Cubic Mg8Si3Ge from first principles

This crystal was built from Mg2Ge (Fm-3m) by replacing 75% of the Ge by Si in an ordered pattern.

How was it computed?
We optimised the atoms and lattice with plane-wave PBE in VASP, keeping the symmetry. We then ran the hybrid PBE0 (VASP) on the result. For comparison we relaxed it with the machine-learned potential PET-MAD-S 1.6.

Computing times, on virtual CPUs of a shared server
Method | k-points | One run
PBE (VASP) | 4×4×4 | 63 s on 1 CPU
PBE0 (VASP) | 2×2×2 | 1.8 min on 1 CPU
PET-MAD-S 1.6 | n/a | under 1 s on 1 CPU
One run is the wall time to compute the 12-atom cell from scratch, at fixed geometry with those k-points, plus any analysis of its bands, orbitals and charges, which differs between methods.

Where are the atoms?
data_Mg8Si3Ge
_symmetry_space_group_name_H-M 'Pm-3m'
_symmetry_Int_Tables_number 221
_cell_length_a 6.372
_cell_length_b 6.372
_cell_length_c 6.372
_cell_angle_alpha 90
_cell_angle_beta 90
_cell_angle_gamma 90
loop_
_atom_site_label
_atom_site_fract_x
_atom_site_fract_y
_atom_site_fract_z
Mg1 0.2493 0.2493 0.2493
Si1 0 0 0.5
Ge1 0.5 0.5 0.5

What does the calculation predict?
Property | PBE | PBE0 | PET-MAD-S 1.6
Band gap (eV) | 0.08 | 1.14 | n/a
Formation energy (eV/atom) | −0.187 | n/a | −0.245
Volume per atom (Å³) | 21.56 | n/a | 21.21
Bulk modulus (GPa) | 54 | n/a | 60
Shear modulus (GPa) | 45 | n/a | 49
Debye temperature from elasticity (K) | 526 | n/a | 546

The PBE gap is so narrow that the bands may be crossed or inverted.

What is known of its stability?
At 0 K, PBE finds no imaginary vibration at the zone centre.